Relaxed structures: Rh

The crystal structure of Rh was changed from fcc to Cmcm, hcp or bcc. The composition was held, and the atoms and the lattice relaxed within each structure's symmetry.

Rh (Cmcm), relaxed in r2SCAN (VASP):
{"group": "Cmcm", "cell": {"a": 2.685, "b": 9.917, "c": 8.383}, "sites": [["Rh", "4c", 0, 0.0245, 0.75], ["Rh", "4c", 0, 0.2431, 0.25], ["Rh", "8f", 0, 0.3713, 0.5188]]}

Rh (Cmcm), relaxed in PBEsol (Quantum ESPRESSO):
{"group": "Cmcm", "cell": {"a": 2.669, "b": 9.86, "c": 8.34}, "sites": [["Rh", "4c", 0, 0.0239, 0.75], ["Rh", "4c", 0, 0.2437, 0.25], ["Rh", "8f", 0, 0.3711, 0.5191]]}

Rh (P63/mmc), relaxed in r2SCAN (VASP):
{"group": "P6_3/mmc", "cell": {"a": 2.707, "c": 4.355}, "sites": [["Rh", "2c", "1/3", "2/3", 0.25]]}

Rh (Im-3m), spin-polarized, unstable to distortion according to a learned potential, relaxed in r2SCAN (VASP):
{"group": "Im-3m", "cell": {"a": 3.058}, "sites": [["Rh", "2a", 0, 0, 0]]}

Rh (Im-3m), spin-polarized, unstable to distortion according to a learned potential, relaxed in PBEsol (Quantum ESPRESSO):
{"group": "Im-3m", "cell": {"a": 3.033}, "sites": [["Rh", "2a", 0, 0, 0]]}
